Relaxed structures: IrSnS4

Sheets with different numbers of (100) layers were taken from layered IrSnS4, stacked as in the bulk. Indices refer to the conventional cell of the ordered crystal (C2/m). On the hexagonal axes of the simpler crystal in which Sn and Ir aren't told apart, (100) is of the type {0001}. Each sheet stands free in vacuum, and its atoms and in-plane lattice relaxed.

IrSnS4 (C2/m), relaxed in rVV10:
{"group": "C2/m", "cell": {"a": 11.049, "b": 3.647, "c": 6.438, "beta": 101.13}, "sites": [["Ir", "2d", 0, 0.5, 0.5], ["S", "4i", 0.1188, 0, 0.3926], ["S", "4i", 0.1292, 0.5, 0.8426], ["Sn", "2a", 0, 0, 0]]}

A sheet of IrSnS4 (C2/m), 1 layer, relaxed in r2SCAN+D3(BJ):
6
Lattice="6.2654 0 0 0 3.5669 0 0 0 15.8007" pbc="T T F"
S 5.02 1.783 6.516
S 2.187 0 6.614
Sn 0 0 7.9
Ir 3.133 1.783 7.9
S 4.079 0 9.187
S 1.245 1.783 9.284

A sheet of IrSnS4 (C2/m), 1 layer, relaxed in rVV10:
6
Lattice="6.3881 0 0 0 3.6367 0 0 0 15.8007" pbc="T T F"
S 5.101 1.818 6.493
S 2.236 0 6.596
Sn 0 0 7.9
Ir 3.194 1.818 7.9
S 4.152 0 9.205
S 1.287 1.818 9.308

A sheet of IrSnS4 (C2/m), 2 layers, relaxed in r2SCAN+D3(BJ):
12
Lattice="6.2756 0 0 0 3.576 0 0 0 21.2234" pbc="T T F"
S 5.117 1.788 6.519
S 2.306 0 6.621
Sn 0.088 0 7.836
Ir 3.209 1.788 7.963
S 4.173 0 9.166
S 1.319 1.788 9.285
S 5.999 0 11.938
S 3.146 1.788 12.057
Ir 4.109 0 13.26
Sn 0.955 1.788 13.387
S 5.012 1.788 14.603
S 2.201 0 14.704

A sheet of IrSnS4 (C2/m), 2 layers, relaxed in rVV10:
12
Lattice="6.406 0 0 0 3.6377 0 0 0 21.2234" pbc="T T F"
S 5.203 1.819 6.47
S 2.357 0 6.587
Sn 0.077 0 7.807
Ir 3.27 1.819 7.945
S 4.255 0 9.171
S 1.368 1.819 9.302
S 6.103 0 11.922
S 3.215 1.819 12.052
Ir 4.201 0 13.279
Sn 0.987 1.819 13.417
S 5.114 1.819 14.637
S 2.268 0 14.753

A sheet of IrSnS4 (C2/m), 4 layers, relaxed in r2SCAN+D3(BJ):
24
Lattice="6.2938 0 0 0 3.5755 0 0 0 32.0688" pbc="T T F"
S 5.101 1.788 6.549
S 2.284 0 6.645
Sn 0.06 0 7.858
Ir 3.185 1.788 7.999
S 4.147 0 9.183
S 1.282 1.788 9.305
S 6.089 0 11.961
S 3.259 1.788 12.063
Ir 4.185 0 13.345
Sn 1.042 1.788 13.326
S 5.118 1.788 14.602
S 2.278 0 14.707
S 0.86 1.788 17.362
S 4.314 0 17.467
Sn 2.096 0 18.743
Ir 5.247 1.788 18.724
S 6.173 0 20.006
S 3.343 1.788 20.108
S 1.856 0 22.763
S 5.285 1.788 22.886
Ir 6.247 0 24.07
Sn 3.077 1.788 24.211
S 0.853 1.788 25.424
S 4.33 0 25.52

A sheet of IrSnS4 (C2/m), 4 layers, relaxed in rVV10:
24
Lattice="6.424 0 0 0 3.6443 0 0 0 32.0688" pbc="T T F"
S 5.184 1.822 6.478
S 2.331 0 6.588
Sn 0.047 0 7.809
Ir 3.244 1.822 7.951
S 4.223 0 9.166
S 1.328 1.822 9.293
S 6.196 0 11.914
S 3.329 1.822 12.029
Ir 4.273 0 13.322
Sn 1.062 1.822 13.318
S 5.216 1.822 14.608
S 2.346 0 14.721
S 0.857 1.822 17.347
S 4.41 0 17.461
Ir 5.354 1.822 18.747
Sn 2.14 0 18.75
S 6.298 0 20.039
S 3.43 1.822 20.155
S 1.874 0 22.776
S 5.404 1.822 22.903
Ir 6.383 0 24.118
Sn 3.155 1.822 24.259
S 0.872 1.822 25.481
S 4.443 0 25.59
